V2Mn2InO10 (C2/m)

The starting structure is that of V4TlO10 (C2/m), with the V on one of its sites replaced by Mn, and Tl replaced by In.

Method
VASP relaxed the atoms and the lattice in PBE+U, with PBE PAW potentials (O, V_pv, Mn_pv, In_d), a 520 eV cutoff, Gaussian smearing of 0.05 eV, U = 3.25 eV on V d, U = 3.9 eV on Mn d and 7×7×3 k-points along the computed cell's own vectors. r2SCAN was run once at that geometry, with no U, from the same starting spins. The spins are collinear and spin–orbit coupling is left out, so no moment has an orbital part. An atom's moment is the part within a sphere round it, so the atoms' moments needn't add up to the cell's. In a test, such moments on V to Ni lay typically 0.2 to 0.4 μB from measured ordered moments. In a test, a search of spin orders like the one below ended with antiparallel spins for three in four known antiferromagnets, and with parallel ones for seven in eight ferromagnets.

Computing times, on virtual CPUs of a shared server
Method | k-points | Work | Runs | Total CPU time
PBE+U (VASP) | 7×7×3 | 1 cell of 15 atoms, relaxed | 6 | 4.5 h
r2SCAN (VASP) | 7×7×3 | 1 cell of 15 atoms, fixed geometry | 1 | 1.8 h
A total includes any relaxation, mostly from another method's geometry, and further runs for band edges, spin states, other properties or references, whose cells and meshes can differ.

The atoms moved far, or the cell changed much in shape, as it relaxed. So its bonds may not be those of the starting structure. In a metal, r2SCAN tends to overstate moments. The PBE+U formation energy is against the pure elements, each relaxed by the same method but with no U on V or Mn. It includes the fitted corrections of Wang et al. (2021) that the Materials Project uses: −0.687 eV for each O, −1.700 eV for each V and −1.668 eV for each Mn. In a test on known compounds, such values lay typically 0.05 eV per atom from measured enthalpies, and over 0.18 in one case of ten. It doesn't show whether the crystal is stable against other compounds.

Results
Property | Method and value
Net spin moment of the 15-atom cell | PBE+U gives 7.00 μB, r2SCAN gives 7.00 μB
Formation energy | PBE+U gives −2.034 eV/atom
Volume | PBE+U gives 12.79 Å³ per atom

In PBE+U the state given has parallel spins, and no gap or one of under 0.1 eV. Its spins started with sizes of 3 μB on V and 5 μB on Mn. The crystal was first relaxed from a start with parallel spins, and one other pattern of signs was then tried at that geometry. The first state is the one given. The other had antiparallel spins that cancel, and lay 13 meV per atom of Mn above it. An order that wasn't tried may lie lower. The relaxation kept the symmetry of the atoms and their starting spins. Any distortions of under 0.02 Å were then averaged out.

Structure
The crystal is monoclinic (C2/m). Its 15-atom cell in fractional coordinates:
a, b, c = 6.438, 6.438, 10.816 Å; α, β, γ = 127.15°, 127.15°, 33.47°
O 0.9694 0.9694 0.3607
O 0.0306 0.0306 0.6393
O 0.7086 0.7086 0.8922
O 0.2914 0.2914 0.1078
O 0.9892 0.9892 0.1138
O 0.327 0.327 0.8662
O 0.673 0.673 0.1338
O 0.0108 0.0108 0.8862
O 0.7283 0.7283 0.6341
O 0.2717 0.2717 0.3659
V 0.8457 0.8457 0.8336
V 0.1543 0.1543 0.1664
Mn 0.1566 0.1566 0.8571
Mn 0.8434 0.8434 0.1429
In 0.5 0.5 0.5

Spin moments in μB, in the same order of atoms:
PBE+U: −0.06 −0.06 −0.07 −0.07 −0.06 −0.08 −0.08 −0.06 −0.02 −0.02 0.15 0.15 3.55 3.55 0.02
r2SCAN: 0.01 0.01 −0.01 −0.01 −0.04 −0.04 −0.04 −0.04 −0.01 −0.01 0.16 0.16 3.30 3.30 0.03